Relaxed structures: Mg2HgZnS4

Biaxial strain was applied to Mg2HgZnS4 in the (010) plane. Positive strain is tensile. Indices refer to the conventional cell of the ordered crystal (Cm). On the hexagonal axes of the simpler crystal in which Zn and Hg aren't told apart, (010) is of the type {11-20}. The atoms and the rest of the lattice relaxed, so that the only stress is the imposed one.

Mg2HgZnS4 (Cm), relaxed in LDA (VASP):
{"group": "Cm", "cell": {"a": 13.008, "b": 3.939, "c": 6.875, "beta": 99.91}, "sites": [["Hg", "2a", 0.2504, 0.5, 0.2453], ["Mg", "2a", 0.0051, 0.5, 0.5075], ["Mg", "2a", 0.4981, 0.5, 0.9941], ["S", "2a", 0.0527, 0.5, 0.1846], ["S", "2a", 0.0701, 0, 0.6922], ["S", "2a", 0.3084, 0.5, 0.9148], ["S", "2a", 0.3161, 0, 0.4613], ["Zn", "2a", 0.2492, 0, 0.7502]]}

Mg2HgZnS4 (Cm), relaxed in PBEsol+D3(BJ) (SIESTA):
{"group": "Cm", "cell": {"a": 12.895, "b": 3.964, "c": 6.903, "beta": 100.01}, "sites": [["Hg", "2a", 0.2531, 0.5, 0.2451], ["Mg", "2a", 0.0048, 0.5, 0.508], ["Mg", "2a", 0.499, 0.5, 0.9963], ["S", "2a", 0.0527, 0.5, 0.1855], ["S", "2a", 0.0691, 0, 0.6925], ["S", "2a", 0.3071, 0.5, 0.9141], ["S", "2a", 0.3138, 0, 0.4581], ["Zn", "2a", 0.2504, 0, 0.7504]]}

Mg2HgZnS4 (Cm), -3% biaxial strain in the (010) plane, relaxed in HSE06 (VASP):
{"group": "Cm", "cell": {"a": 12.824, "b": 4.116, "c": 6.759, "beta": 99.92}, "sites": [["Hg", "2a", 0.2522, 0.5, 0.2519], ["Mg", "2a", 0.0072, 0.5, 0.5119], ["Mg", "2a", 0.4992, 0.5, 0.9998], ["S", "2a", 0.0504, 0.5, 0.1795], ["S", "2a", 0.0667, 0, 0.6873], ["S", "2a", 0.3081, 0.5, 0.9115], ["S", "2a", 0.3161, 0, 0.4547], ["Zn", "2a", 0.2501, 0, 0.7534]]}

Mg2HgZnS4 (Cm), -3% biaxial strain in the (010) plane, relaxed in PBEsol (GPAW):
{"group": "Cm", "cell": {"a": 12.742, "b": 4.101, "c": 6.733, "beta": 99.89}, "sites": [["Hg", "2a", 0.2529, 0.5, 0.251], ["Mg", "2a", 0.0078, 0.5, 0.5132], ["Mg", "2a", 0.4989, 0.5, 0.0003], ["S", "2a", 0.0503, 0.5, 0.1797], ["S", "2a", 0.0677, 0, 0.6883], ["S", "2a", 0.3067, 0.5, 0.9083], ["S", "2a", 0.3154, 0, 0.4558], ["Zn", "2a", 0.2502, 0, 0.7534]]}

Mg2HgZnS4 (Cm), -3% biaxial strain in the (010) plane, relaxed in r2SCAN (VASP):
{"group": "Cm", "cell": {"a": 12.786, "b": 4.107, "c": 6.76, "beta": 99.86}, "sites": [["Hg", "2a", 0.2529, 0.5, 0.2515], ["Mg", "2a", 0.0079, 0.5, 0.512], ["Mg", "2a", 0.499, 0.5, 0.9994], ["S", "2a", 0.0496, 0.5, 0.179], ["S", "2a", 0.067, 0, 0.6875], ["S", "2a", 0.3075, 0.5, 0.9092], ["S", "2a", 0.3163, 0, 0.4575], ["Zn", "2a", 0.2497, 0, 0.7537]]}

Mg2HgZnS4 (Cm), -3% biaxial strain in the (010) plane, relaxed in PBEsol+D3(BJ) (SIESTA):
{"group": "Cm", "cell": {"a": 12.511, "b": 4.102, "c": 6.696, "beta": 100.01}, "sites": [["Hg", "2a", 0.2558, 0.5, 0.2519], ["Mg", "2a", 0.0084, 0.5, 0.5143], ["Mg", "2a", 0.4997, 0.5, 0.0032], ["S", "2a", 0.0498, 0.5, 0.1795], ["S", "2a", 0.0663, 0, 0.688], ["S", "2a", 0.305, 0.5, 0.9063], ["S", "2a", 0.3133, 0, 0.4524], ["Zn", "2a", 0.2516, 0, 0.7545]]}

Mg2HgZnS4 (Cm), -1.5% biaxial strain in the (010) plane, relaxed in HSE06 (VASP):
{"group": "Cm", "cell": {"a": 13.022, "b": 4.056, "c": 6.864, "beta": 99.92}, "sites": [["Hg", "2a", 0.2509, 0.5, 0.2487], ["Mg", "2a", 0.0059, 0.5, 0.5093], ["Mg", "2a", 0.4987, 0.5, 0.9971], ["S", "2a", 0.0516, 0.5, 0.1822], ["S", "2a", 0.0678, 0, 0.6895], ["S", "2a", 0.309, 0.5, 0.9146], ["S", "2a", 0.3165, 0, 0.457], ["Zn", "2a", 0.2496, 0, 0.7515]]}

Mg2HgZnS4 (Cm), -1.5% biaxial strain in the (010) plane, relaxed in PBEsol (GPAW):
{"group": "Cm", "cell": {"a": 12.939, "b": 4.037, "c": 6.837, "beta": 99.89}, "sites": [["Hg", "2a", 0.2515, 0.5, 0.2481], ["Mg", "2a", 0.0064, 0.5, 0.5101], ["Mg", "2a", 0.4985, 0.5, 0.9969], ["S", "2a", 0.0516, 0.5, 0.1823], ["S", "2a", 0.069, 0, 0.6903], ["S", "2a", 0.3076, 0.5, 0.9119], ["S", "2a", 0.3158, 0, 0.4586], ["Zn", "2a", 0.2497, 0, 0.7517]]}

Mg2HgZnS4 (Cm), -1.5% biaxial strain in the (010) plane, relaxed in r2SCAN (VASP):
{"group": "Cm", "cell": {"a": 12.983, "b": 4.046, "c": 6.865, "beta": 99.86}, "sites": [["Hg", "2a", 0.2514, 0.5, 0.248], ["Mg", "2a", 0.0065, 0.5, 0.5097], ["Mg", "2a", 0.4986, 0.5, 0.9966], ["S", "2a", 0.0506, 0.5, 0.1819], ["S", "2a", 0.0683, 0, 0.6899], ["S", "2a", 0.3085, 0.5, 0.9123], ["S", "2a", 0.3168, 0, 0.4598], ["Zn", "2a", 0.2493, 0, 0.7517]]}

Mg2HgZnS4 (Cm), -1.5% biaxial strain in the (010) plane, relaxed in PBEsol+D3(BJ) (SIESTA):
{"group": "Cm", "cell": {"a": 12.704, "b": 4.032, "c": 6.799, "beta": 100.01}, "sites": [["Hg", "2a", 0.2544, 0.5, 0.2483], ["Mg", "2a", 0.0063, 0.5, 0.5108], ["Mg", "2a", 0.4995, 0.5, 0.9995], ["S", "2a", 0.0513, 0.5, 0.1827], ["S", "2a", 0.0678, 0, 0.6903], ["S", "2a", 0.3062, 0.5, 0.9105], ["S", "2a", 0.3134, 0, 0.4554], ["Zn", "2a", 0.251, 0, 0.7526]]}

Mg2HgZnS4 (Cm), +1.5% biaxial strain in the (010) plane, relaxed in HSE06 (VASP):
{"group": "Cm", "cell": {"a": 13.419, "b": 3.949, "c": 7.073, "beta": 99.92}, "sites": [["Hg", "2a", 0.2488, 0.5, 0.244], ["Mg", "2a", 0.0039, 0.5, 0.505], ["Mg", "2a", 0.498, 0.5, 0.9925], ["S", "2a", 0.0536, 0.5, 0.1862], ["S", "2a", 0.0695, 0, 0.6928], ["S", "2a", 0.3103, 0.5, 0.9199], ["S", "2a", 0.3172, 0, 0.461], ["Zn", "2a", 0.2488, 0, 0.7485]]}

Mg2HgZnS4 (Cm), +1.5% biaxial strain in the (010) plane, relaxed in PBEsol (GPAW):
{"group": "Cm", "cell": {"a": 13.334, "b": 3.922, "c": 7.046, "beta": 99.89}, "sites": [["Hg", "2a", 0.2492, 0.5, 0.2434], ["Mg", "2a", 0.0041, 0.5, 0.5053], ["Mg", "2a", 0.4977, 0.5, 0.9915], ["S", "2a", 0.0537, 0.5, 0.1864], ["S", "2a", 0.071, 0, 0.6936], ["S", "2a", 0.309, 0.5, 0.9179], ["S", "2a", 0.3165, 0, 0.4633], ["Zn", "2a", 0.2488, 0, 0.7487]]}

Mg2HgZnS4 (Cm), +1.5% biaxial strain in the (010) plane, relaxed in r2SCAN (VASP):
{"group": "Cm", "cell": {"a": 13.379, "b": 3.936, "c": 7.074, "beta": 99.86}, "sites": [["Hg", "2a", 0.2493, 0.5, 0.2426], ["Mg", "2a", 0.0044, 0.5, 0.5057], ["Mg", "2a", 0.4979, 0.5, 0.9924], ["S", "2a", 0.0526, 0.5, 0.1865], ["S", "2a", 0.0701, 0, 0.6937], ["S", "2a", 0.3099, 0.5, 0.9173], ["S", "2a", 0.3175, 0, 0.4638], ["Zn", "2a", 0.2483, 0, 0.748]]}

Mg2HgZnS4 (Cm), +1.5% biaxial strain in the (010) plane, relaxed in PBEsol+D3(BJ) (SIESTA):
{"group": "Cm", "cell": {"a": 13.091, "b": 3.899, "c": 7.007, "beta": 100.01}, "sites": [["Hg", "2a", 0.2516, 0.5, 0.2427], ["Mg", "2a", 0.0036, 0.5, 0.5051], ["Mg", "2a", 0.4984, 0.5, 0.9929], ["S", "2a", 0.0539, 0.5, 0.1875], ["S", "2a", 0.0704, 0, 0.6941], ["S", "2a", 0.3078, 0.5, 0.918], ["S", "2a", 0.3144, 0, 0.461], ["Zn", "2a", 0.2499, 0, 0.7487]]}

Mg2HgZnS4 (Cm), +3% biaxial strain in the (010) plane, relaxed in HSE06 (VASP):
{"group": "Cm", "cell": {"a": 13.617, "b": 3.904, "c": 7.177, "beta": 99.92}, "sites": [["Hg", "2a", 0.2479, 0.5, 0.2423], ["Mg", "2a", 0.0032, 0.5, 0.5035], ["Mg", "2a", 0.4978, 0.5, 0.9909], ["S", "2a", 0.0544, 0.5, 0.1877], ["S", "2a", 0.0701, 0, 0.694], ["S", "2a", 0.3107, 0.5, 0.9219], ["S", "2a", 0.3174, 0, 0.4624], ["Zn", "2a", 0.2485, 0, 0.7473]]}

Mg2HgZnS4 (Cm), +3% biaxial strain in the (010) plane, relaxed in PBEsol (GPAW):
{"group": "Cm", "cell": {"a": 13.531, "b": 3.873, "c": 7.15, "beta": 99.89}, "sites": [["Hg", "2a", 0.2483, 0.5, 0.2416], ["Mg", "2a", 0.0033, 0.5, 0.5035], ["Mg", "2a", 0.4975, 0.5, 0.9895], ["S", "2a", 0.0545, 0.5, 0.188], ["S", "2a", 0.0717, 0, 0.6948], ["S", "2a", 0.3095, 0.5, 0.9201], ["S", "2a", 0.3168, 0, 0.4651], ["Zn", "2a", 0.2484, 0, 0.7475]]}

Mg2HgZnS4 (Cm), +3% biaxial strain in the (010) plane, relaxed in r2SCAN (VASP):
{"group": "Cm", "cell": {"a": 13.576, "b": 3.891, "c": 7.178, "beta": 99.86}, "sites": [["Hg", "2a", 0.2481, 0.5, 0.2409], ["Mg", "2a", 0.0035, 0.5, 0.504], ["Mg", "2a", 0.4978, 0.5, 0.9903], ["S", "2a", 0.0532, 0.5, 0.1877], ["S", "2a", 0.0709, 0, 0.6945], ["S", "2a", 0.3105, 0.5, 0.9197], ["S", "2a", 0.3177, 0, 0.4654], ["Zn", "2a", 0.2483, 0, 0.7474]]}

Mg2HgZnS4 (Cm), +3% biaxial strain in the (010) plane, relaxed in LDA (VASP):
{"group": "Cm", "cell": {"a": 13.399, "b": 3.833, "c": 7.082, "beta": 99.91}, "sites": [["Hg", "2a", 0.2482, 0.5, 0.241], ["Mg", "2a", 0.0032, 0.5, 0.5034], ["Mg", "2a", 0.4975, 0.5, 0.9895], ["S", "2a", 0.0546, 0.5, 0.1883], ["S", "2a", 0.0719, 0, 0.6951], ["S", "2a", 0.3095, 0.5, 0.92], ["S", "2a", 0.3167, 0, 0.4652], ["Zn", "2a", 0.2484, 0, 0.7474]]}

Mg2HgZnS4 (Cm), +3% biaxial strain in the (010) plane, relaxed in PBEsol+D3(BJ) (SIESTA):
{"group": "Cm", "cell": {"a": 13.285, "b": 3.838, "c": 7.11, "beta": 100.01}, "sites": [["Hg", "2a", 0.2504, 0.5, 0.2398], ["Mg", "2a", 0.0024, 0.5, 0.503], ["Mg", "2a", 0.4982, 0.5, 0.9907], ["S", "2a", 0.055, 0.5, 0.1897], ["S", "2a", 0.0714, 0, 0.6957], ["S", "2a", 0.3086, 0.5, 0.921], ["S", "2a", 0.3147, 0, 0.4632], ["Zn", "2a", 0.2493, 0, 0.747]]}

Mg2HgZnS4 (Cm), +3% biaxial strain in the (010) plane, other dimensions held, relaxed in HSE06 (VASP):
{"group": "Cm", "cell": {"a": 13.617, "b": 4.0, "c": 7.177, "beta": 99.92}, "sites": [["Hg", "2a", 0.2489, 0.5, 0.2448], ["Mg", "2a", 0.0039, 0.5, 0.5048], ["Mg", "2a", 0.4981, 0.5, 0.9928], ["S", "2a", 0.054, 0.5, 0.186], ["S", "2a", 0.0695, 0, 0.6925], ["S", "2a", 0.3101, 0.5, 0.9203], ["S", "2a", 0.3169, 0, 0.4605], ["Zn", "2a", 0.2487, 0, 0.7482]]}

Mg2HgZnS4 (Cm), +3% biaxial strain in the (010) plane, other dimensions held, relaxed in PBEsol (GPAW):
{"group": "Cm", "cell": {"a": 13.531, "b": 3.977, "c": 7.15, "beta": 99.89}, "sites": [["Hg", "2a", 0.2492, 0.5, 0.2444], ["Mg", "2a", 0.0042, 0.5, 0.505], ["Mg", "2a", 0.4979, 0.5, 0.9918], ["S", "2a", 0.0541, 0.5, 0.1861], ["S", "2a", 0.071, 0, 0.6932], ["S", "2a", 0.3088, 0.5, 0.9181], ["S", "2a", 0.3162, 0, 0.4629], ["Zn", "2a", 0.2486, 0, 0.7484]]}

Mg2HgZnS4 (Cm), +3% biaxial strain in the (010) plane, other dimensions held, relaxed in r2SCAN (VASP):
{"group": "Cm", "cell": {"a": 13.576, "b": 3.988, "c": 7.178, "beta": 99.86}, "sites": [["Hg", "2a", 0.2491, 0.5, 0.2437], ["Mg", "2a", 0.0043, 0.5, 0.5053], ["Mg", "2a", 0.4981, 0.5, 0.9922], ["S", "2a", 0.0528, 0.5, 0.1859], ["S", "2a", 0.0702, 0, 0.6929], ["S", "2a", 0.3098, 0.5, 0.918], ["S", "2a", 0.3172, 0, 0.4636], ["Zn", "2a", 0.2486, 0, 0.7484]]}

Mg2HgZnS4 (Cm), +3% biaxial strain in the (010) plane, other dimensions held, relaxed in PBEsol+D3(BJ) (SIESTA):
{"group": "Cm", "cell": {"a": 13.285, "b": 3.964, "c": 7.11, "beta": 100.01}, "sites": [["Hg", "2a", 0.2518, 0.5, 0.2443], ["Mg", "2a", 0.0037, 0.5, 0.5047], ["Mg", "2a", 0.4984, 0.5, 0.9933], ["S", "2a", 0.0546, 0.5, 0.1868], ["S", "2a", 0.0705, 0, 0.6934], ["S", "2a", 0.3072, 0.5, 0.9187], ["S", "2a", 0.3139, 0, 0.4601], ["Zn", "2a", 0.2499, 0, 0.7487]]}
